Relaxed structures: ScSbSe2Te

A uniaxial stress strained ScSbSe2Te along [1-100]. Positive strain is tensile. Indices refer to the conventional cell of the ordered crystal (R3m). The atoms and the rest of the lattice relaxed, so that the only stress is the imposed one.

ScSbSe2Te (R3m), +0.75% uniaxial strain along [1-100], relaxed in PBE+D3(BJ) (VASP):
{"group": "Cm", "cell": {"a": 6.951, "b": 3.975, "c": 9.809, "beta": 103.88}, "sites": [["Sb", "2a", 0.1074, 0.5, 0.8211], ["Sc", "2a", 0.3999, 0, 0.1994], ["Se", "2a", 0.0107, 0, 0.0332], ["Se", "2a", 0.2202, 0, 0.6603], ["Te", "2a", 0.291, 0.5, 0.3733]]}

ScSbSe2Te (R3m), +0.75% uniaxial strain along [1-100], relaxed in r2SCAN+rVV10 (VASP):
{"group": "Cm", "cell": {"a": 7.019, "b": 4.014, "c": 10.025, "beta": 103.69}, "sites": [["Sb", "2a", 0.109, 0.5, 0.8245], ["Sc", "2a", 0.3989, 0, 0.1966], ["Se", "2a", 0.0099, 0, 0.0317], ["Se", "2a", 0.2236, 0, 0.6705], ["Te", "2a", 0.2878, 0.5, 0.3641]]}

ScSbSe2Te (R3m), +0.75% uniaxial strain along [1-100], relaxed in LDA (CP2K):
{"group": "Cm", "cell": {"a": 6.908, "b": 3.95, "c": 9.729, "beta": 103.9}, "sites": [["Sb", "2a", 0.1074, 0.5, 0.821], ["Sc", "2a", 0.3998, 0, 0.1992], ["Se", "2a", 0.0114, 0, 0.0354], ["Se", "2a", 0.22, 0, 0.6598], ["Te", "2a", 0.2905, 0.5, 0.3718]]}

ScSbSe2Te (R3m), +1.5% uniaxial strain along [1-100], relaxed in PBE+D3(BJ) (VASP):
{"group": "Cm", "cell": {"a": 7.003, "b": 3.967, "c": 9.801, "beta": 104.2}, "sites": [["Sb", "2a", 0.1078, 0.5, 0.821], ["Sc", "2a", 0.4, 0, 0.1994], ["Se", "2a", 0.0103, 0, 0.0332], ["Se", "2a", 0.2202, 0, 0.6605], ["Te", "2a", 0.2908, 0.5, 0.3731]]}

ScSbSe2Te (R3m), +1.5% uniaxial strain along [1-100], relaxed in r2SCAN+rVV10 (VASP):
{"group": "Cm", "cell": {"a": 7.071, "b": 4.006, "c": 10.014, "beta": 103.97}, "sites": [["Sb", "2a", 0.1102, 0.5, 0.8244], ["Sc", "2a", 0.3988, 0, 0.1967], ["Se", "2a", 0.009, 0, 0.0317], ["Se", "2a", 0.2239, 0, 0.6706], ["Te", "2a", 0.2872, 0.5, 0.364]]}

ScSbSe2Te (R3m), +1.5% uniaxial strain along [1-100], relaxed in LDA (CP2K):
{"group": "Cm", "cell": {"a": 6.959, "b": 3.943, "c": 9.72, "beta": 104.2}, "sites": [["Sb", "2a", 0.1079, 0.5, 0.821], ["Sc", "2a", 0.3999, 0, 0.1992], ["Se", "2a", 0.0111, 0, 0.0355], ["Se", "2a", 0.2201, 0, 0.6599], ["Te", "2a", 0.2902, 0.5, 0.3717]]}

ScSbSe2Te (R3m), +2.25% uniaxial strain along [1-100], relaxed in PBE+D3(BJ) (VASP):
{"group": "Cm", "cell": {"a": 7.055, "b": 3.96, "c": 9.792, "beta": 104.51}, "sites": [["Sb", "2a", 0.1083, 0.5, 0.821], ["Sc", "2a", 0.4001, 0, 0.1994], ["Se", "2a", 0.0098, 0, 0.0333], ["Se", "2a", 0.2203, 0, 0.6607], ["Te", "2a", 0.2906, 0.5, 0.3729]]}

ScSbSe2Te (R3m), +2.25% uniaxial strain along [1-100], relaxed in r2SCAN+rVV10 (VASP):
{"group": "Cm", "cell": {"a": 7.124, "b": 3.998, "c": 10.006, "beta": 104.23}, "sites": [["Sb", "2a", 0.1117, 0.5, 0.8243], ["Sc", "2a", 0.3987, 0, 0.1968], ["Se", "2a", 0.008, 0, 0.0318], ["Se", "2a", 0.2243, 0, 0.6707], ["Te", "2a", 0.2865, 0.5, 0.3638]]}

ScSbSe2Te (R3m), +2.25% uniaxial strain along [1-100], relaxed in LDA (CP2K):
{"group": "Cm", "cell": {"a": 7.011, "b": 3.935, "c": 9.71, "beta": 104.49}, "sites": [["Sb", "2a", 0.1084, 0.5, 0.8209], ["Sc", "2a", 0.3999, 0, 0.1992], ["Se", "2a", 0.0106, 0, 0.0356], ["Se", "2a", 0.2203, 0, 0.6601], ["Te", "2a", 0.2899, 0.5, 0.3715]]}

ScSbSe2Te (R3m), +2.25% uniaxial strain along [1-100], other dimensions held, relaxed in PBE+D3(BJ) (VASP):
{"group": "Cm", "cell": {"a": 7.054, "b": 3.983, "c": 9.828, "beta": 103.84}, "sites": [["Sb", "2a", 0.1101, 0.5, 0.822], ["Sc", "2a", 0.3986, 0, 0.1986], ["Se", "2a", 0.0094, 0, 0.033], ["Se", "2a", 0.224, 0, 0.663], ["Te", "2a", 0.287, 0.5, 0.3707]]}

ScSbSe2Te (R3m), +2.25% uniaxial strain along [1-100], other dimensions held, relaxed in r2SCAN+rVV10 (VASP):
{"group": "Cm", "cell": {"a": 7.124, "b": 4.022, "c": 10.043, "beta": 103.68}, "sites": [["Sb", "2a", 0.113, 0.5, 0.8255], ["Sc", "2a", 0.3973, 0, 0.1958], ["Se", "2a", 0.008, 0, 0.0315], ["Se", "2a", 0.2275, 0, 0.6732], ["Te", "2a", 0.2834, 0.5, 0.3614]]}

ScSbSe2Te (R3m), +2.25% uniaxial strain along [1-100], other dimensions held, relaxed in LDA (CP2K):
{"group": "Cm", "cell": {"a": 7.011, "b": 3.959, "c": 9.748, "beta": 103.87}, "sites": [["Sb", "2a", 0.1101, 0.5, 0.822], ["Sc", "2a", 0.3985, 0, 0.1985], ["Se", "2a", 0.0102, 0, 0.0352], ["Se", "2a", 0.2238, 0, 0.6624], ["Te", "2a", 0.2865, 0.5, 0.3691]]}
